Relaxed structures: Rh3Co7

The amount of Fe in Rh3Co7 was varied, by putting it in place of one Co atom (site 2 of 7) in cells of 30 and 10 atoms. In each cell the atoms and the lattice relaxed.

Fe substituting for Co (site 2 of 7) in Rh3Co7 (P3m1), 4.76% Fe, spin-polarized, relaxed in r2SCAN (VASP):
{"group": "P31m", "cell": {"a": 4.482, "c": 20.536}, "sites": [["Co", "1a", 0, 0, 0.4459], ["Co", "1a", 0, 0, 0.6372], ["Co", "2b", "1/3", "2/3", 0.2554], ["Co", "2b", "1/3", "2/3", 0.4468], ["Co", "2b", "1/3", "2/3", 0.637], ["Co", "3c", 0, 0.332, 0.9541], ["Co", "3c", 0, 0.3327, 0.5441], ["Co", "3c", 0, 0.336, 0.3536], ["Co", "3c", 0, 0.3374, 0.1609], ["Fe", "1a", 0, 0, 0.2546], ["Rh", "1a", 0, 0, 0.0578], ["Rh", "1a", 0, 0, 0.8526], ["Rh", "2b", "1/3", "2/3", 0.0559], ["Rh", "2b", "1/3", "2/3", 0.8529], ["Rh", "3c", 0, 0.3334, 0.7392]]}

Fe substituting for Co (site 2 of 7) in Rh3Co7 (P3m1), 4.76% Fe, spin-polarized, relaxed in PBEsol (VASP):
{"group": "P31m", "cell": {"a": 4.444, "c": 20.284}, "sites": [["Co", "1a", 0, 0, 0.4469], ["Co", "1a", 0, 0, 0.6375], ["Co", "2b", "1/3", "2/3", 0.256], ["Co", "2b", "1/3", "2/3", 0.4474], ["Co", "2b", "1/3", "2/3", 0.6374], ["Co", "3c", 0, 0.3328, 0.9541], ["Co", "3c", 0, 0.3332, 0.5432], ["Co", "3c", 0, 0.335, 0.3526], ["Co", "3c", 0, 0.3358, 0.1607], ["Fe", "1a", 0, 0, 0.2555], ["Rh", "1a", 0, 0, 0.0577], ["Rh", "1a", 0, 0, 0.8521], ["Rh", "2b", "1/3", "2/3", 0.0563], ["Rh", "2b", "1/3", "2/3", 0.8519], ["Rh", "3c", 0, 0.3334, 0.7401]]}

Fe substituting for Co (site 2 of 7) in Rh3Co7 (P3m1), 14.3% Fe, spin-polarized, relaxed in r2SCAN (VASP):
10
Lattice="2.61 0 0 -1.305 2.2603 0 0 0 20.3919" pbc="T T T"
Rh 0 1.507 1.153
Co 1.305 0.753 3.298
Fe 0 1.507 5.217
Co 1.305 0.753 7.196
Co 0 1.507 9.109
Co 1.305 0.753 11.08
Co 0 1.507 12.988
Rh 1.305 0.753 15.07
Rh 0 1.507 17.387
Co 1.305 0.753 19.46

Fe substituting for Co (site 2 of 7) in Rh3Co7 (P3m1), 14.3% Fe, spin-polarized, relaxed in PBEsol (VASP):
10
Lattice="2.569 0 0 -1.2845 2.2248 0 0 0 20.3288" pbc="T T T"
Rh 0 1.483 1.126
Co 1.284 0.742 3.226
Fe 0 1.483 5.204
Co 1.284 0.742 7.203
Co 0 1.483 9.117
Co 1.284 0.742 11.062
Co 0 1.483 12.971
Rh 1.284 0.742 15.048
Rh 0 1.483 17.309
Co 1.284 0.742 19.379
